Relaxed structures: Fe2CoNi5

In Fe2CoNi5, one Fe atom in 8 was replaced by Al or Cr. All runs used one cell of 32 atoms, in which the atoms and the lattice relaxed.

Al substituting for Fe in Fe2CoNi5 (Pmmm), 1 in 8, spin-polarized, relaxed in PBEsol:
{"group": "Fmm2", "cell": {"a": 7.061, "b": 13.883, "c": 13.873}, "sites": [["Al", "4a", 0, 0, 0.6255], ["Co", "8c", 0, 0.1251, 0.9998], ["Co", "8c", 0, 0.1266, 0.4982], ["Fe", "4a", 0, 0, 0.1234], ["Fe", "4a", 0, 0, 0.3762], ["Fe", "4a", 0, 0, 0.8761], ["Fe", "8c", 0, 0.2496, 0.3765], ["Fe", "8c", 0, 0.25, 0.1238], ["Ni", "8b", 0.25, 0.25, 0.2502], ["Ni", "8b", 0.25, 0.25, 0.4997], ["Ni", "8c", 0, 0.1253, 0.2503], ["Ni", "8c", 0, 0.126, 0.7508], ["Ni", "8d", 0.2473, 0, 0.2511], ["Ni", "8d", 0.2487, 0, 0.999], ["Ni", "16e", 0.2482, 0.1261, 0.1248], ["Ni", "16e", 0.2495, 0.1252, 0.8753]]}

Cr substituting for Fe in Fe2CoNi5 (Pmmm), 1 in 8, spin-polarized, relaxed in PBEsol:
{"group": "Fmm2", "cell": {"a": 7.057, "b": 13.875, "c": 13.862}, "sites": [["Co", "8c", 0, 0.125, 0], ["Co", "8c", 0, 0.125, 0.5001], ["Cr", "4a", 0, 0, 0.3762], ["Fe", "4a", 0, 0, 0.1241], ["Fe", "4a", 0, 0, 0.6234], ["Fe", "4a", 0, 0, 0.8763], ["Fe", "8c", 0, 0.2497, 0.3763], ["Fe", "8c", 0, 0.2498, 0.6236], ["Ni", "8b", 0.25, 0.25, 0], ["Ni", "8b", 0.25, 0.25, 0.2499], ["Ni", "8c", 0, 0.1249, 0.2501], ["Ni", "8c", 0, 0.125, 0.75], ["Ni", "8d", 0.25, 0, 0.25], ["Ni", "8d", 0.25, 0, 0.5001], ["Ni", "16e", 0.2499, 0.125, 0.3752], ["Ni", "16e", 0.25, 0.1251, 0.1247]]}
